Tetragonal SmFe2C2 from first principles

This crystal was modelled from LaFe2C2 (I4/mmm) by replacing La by Sm.

How was it computed?
Our DFT code relaxed the cell in PBEsol, with our DFT code's soft PAW datasets, plane waves to 420 eV, Gaussian smearing of 0.1 eV. A copy was also relaxed with the hybrid HSE06 (our DFT code) and AM05+U (VASP; U = 6 eV on Pr f, U = 6 eV on Sm f).

Computing times, on virtual CPUs of a shared AMD EPYC server
Method | k-points | One run
PBEsol (our DFT code) | 11×11×11 | 1.9 min on 1 CPU
AM05+U (VASP) | 11×11×11 | not given
HSE06 (our DFT code) | 9×9×9 | 2.7 min on 16 CPUs
One run is the wall time to compute the 5-atom cell from scratch, at fixed geometry with those k-points, plus any analysis of its bands, orbitals and charges, which differs between methods.

The formation energy's elemental references include diamond-cubic C. PBEsol: Without U the 4f levels lie too near the Fermi level. HSE06: An open 4f shell can settle in one of several states, which need not be the lowest. AM05+U: An open 4f shell can settle in one of several states. HSE06 tends to make a metal's bands too wide and its moments too large, so a GGA is often nearer to measurement. Bulk SmFe2C2 was computed with parallel spins. At its relaxed geometry under PBEsol, the lower of two antiparallel starts ends about 50 meV per magnetic atom higher, and no other order was tried.

Where are the atoms?
The crystal is tetragonal (I4/mmm). Its primitive cell in fractional coordinates:
a, b, c = 3.416, 3.416, 5.497 Å; α, β, γ = 108.1°, 71.9°, 90°
C 0.3348 0.6652 0.3303
C 0.6652 0.3348 0.6697
Fe 0.75 0.75 0.5
Fe 0.25 0.25 0.5
Sm 0 0 0

What is known of its stability?
At 0 K, PBEsol finds no imaginary vibration at the zone centre.

What does the calculation predict?
Method | Formation energy (eV/atom) | Spin moment per atom (μB) | Volume per atom (Å³) | Bulk modulus (GPa)
PBEsol | −0.307 | 1.06 | 11.52 | 143
HSE06 | n/a | 1.06 | 11.59 | n/a
AM05+U | n/a | 1.03 | 11.47 | n/a

It has no band gap in PBEsol, and the states at the Fermi level are mainly Sm f and Fe d. It has none in HSE06 either. r2SCAN in our DFT code has no result, as it didn't converge within the allowed steps. The hybrid HISS in our DFT code has no result, as its electronic state failed the program's own checks.